Crystal record: NaLiTa2Se6 (Cmmm)

NaLiTa2Se6 was built from NaLiTa2O6 (Cmmm; itself made from LiTaO3 by substitution) by replacing O by Se.

How was it computed?
Structure relaxed by r2SCAN in the program VASP. Relaxed separately: PBEsol (VASP), the machine-learned potential MACE-MPA-0 and TPSS (VASP).

Computing times, on virtual CPUs of a shared Intel Xeon server
Method | k-points | One run
r2SCAN (VASP) | 5×5×7 | 3 min on 2 CPUs
PBEsol (VASP) | 5×5×7 | 3.5 min on 1 CPU
TPSS (VASP) | 5×5×7 | 5.5 min on 16 CPUs
HSE03 (VASP) | 3×3×4 | 4.1 min on 12 CPUs
MACE-MPA-0 | n/a | under 1 s on 1 CPU
One run is the wall time to compute the 10-atom cell from scratch, at fixed geometry with those k-points, plus any analysis of its bands, orbitals and charges, which differs between methods.

A machine-learned potential finds that this structure, once disturbed, distorts and gains at least 85 meV per atom. The density of states is a broadened average over interpolated bands, and can be 20% or more from the value at the Fermi level itself.

Where are the atoms?
Orthorhombic, Cmmm (No. 65), with a = 9.572 Å, b = 9.596 Å, c = 5.088 Å
Li 2c (0, 1/2, 1/2)
Se 4f (1/4, 1/4, 1/2), 4i (0, 0.161, 0), 4g (0.343, 0, 0)
Na 2d (0, 0, 1/2)
Ta 4e (1/4, 1/4, 0)

What does the calculation predict?
Method | Formation energy (eV/atom) | Volume per atom (Å³) | Bulk modulus (GPa) | Density of states at E_F (states/eV per atom)
r2SCAN | −0.823 | 23.37 | n/a | 0.20
PBEsol | −0.683 | 22.77 | n/a | 0.23
MACE-MPA-0 | −0.658 | 24.04 | 63 | n/a
TPSS | −0.699 | 23.58 | n/a | 0.23

It has no band gap in r2SCAN, and the states at the Fermi level are mainly Se p and Ta d.

What is known of its stability?
At 0 K, MACE-MPA-0 finds it unstable, with imaginary vibration at the zone centre (down to 149i cm⁻¹).